Relaxed structures: ScAlN2

In ScAlN2, every Al atom was replaced by B, Ga or In. Each began in the structure of ScAlN2, and the atoms and the lattice relaxed within its symmetry.

ScBN2 (R-3m), unstable to distortion according to a learned potential, relaxed in LDA (VASP):
{"group": "R-3m", "cell": {"a": 2.863, "c": 13.633}, "sites": [["B", "3b", 0, 0, 0.5], ["N", "6c", 0, 0, 0.2353], ["Sc", "3a", 0, 0, 0]]}

ScGaN2 (R-3m), held on the lattice of ScAlN2, relaxed in LDA (VASP):
{"group": "R-3m", "cell": {"a": 3.011, "c": 14.586}, "sites": [["Ga", "3b", 0, 0, 0.5], ["N", "6c", 0, 0, 0.2463], ["Sc", "3a", 0, 0, 0]]}
